Cubic Sc4BiSb3 from first principles

This crystal was modelled from ScSb (Fm-3m) by replacing 25% of the Sb by Bi in an ordered pattern.

How was it computed?
We optimised the atoms and lattice with plane-wave PBEsol in VASP, keeping the symmetry. For comparison we relaxed it with the machine-learned potential PET-OMAD-S.

Computing times, on virtual CPUs of a shared Intel Xeon server
Method | k-points | One run
PBEsol (VASP) | 7×7×7 | 1.8 min on 1 CPU
LAK (VASP) | 7×7×7 | 5.1 min on 1 CPU
PET-OMAD-S | n/a | under 1 s on 1 CPU
One run is the wall time to compute the 8-atom cell from scratch, at fixed geometry with those k-points, plus any analysis of its bands, orbitals and charges, which differs between methods.

The thermal expansion is from quasi-harmonic theory to first order, for the perfect crystal. Against 85 measured crystals, PBEsol's mean coefficient was typically 8% off in insulators and 12% in metals, mostly too low, and one time in ten a quarter off or more. The phonons were computed in supercells, with k-meshes of their own. The learned potential's expansion is only a rough guide: typically 10% off PBEsol's, and at times a third or more. The heat capacity is that of harmonic phonons and any free electrons at the static lattice, with the work of expansion. Against 97 measured crystals, PBEsol's heat capacity was typically 1.5% off, and one time in ten 5% or more. A review of the runs doubts the mean linear thermal expansion coefficient at 300 K from PBEsol (VASP), as the k-mesh, or the interpolation on it, may be too coarse.

Where are the atoms?
The crystal is cubic (Pm-3m). Its primitive cell in extended XYZ format, in Å:
8
Lattice="0 0 -5.8434 0 -5.8434 0 -5.8434 0 0" pbc="T T T"
Sc 0 0 0
Sc -2.922 -2.922 0
Sc -2.922 0 -2.922
Sc 0 -2.922 -2.922
Bi -2.922 -2.922 -2.922
Sb 0 0 -2.922
Sb 0 -2.922 0
Sb -2.922 0 0

What does the calculation predict?
Formation energy (eV/atom): PBEsol gives −0.911
Volume per atom (Å³): PBEsol gives 24.94, PET-OMAD-S gives 24.85
Mean linear thermal expansion coefficient at 300 K (10⁻⁶/K): PBEsol gives 11.3, PET-OMAD-S gives 12.5
Heat capacity at constant pressure at 300 K (J/(K·mol of atoms)): PBEsol gives 24.1, PET-OMAD-S gives 24.2

It has no band gap in PBEsol.

What is known of its stability?
At 0 K, PBEsol finds no imaginary vibration at the zone centre. Its PBEsol energy of mixing from ScSb and ScBi in the Fm-3m structure is +4 meV/atom.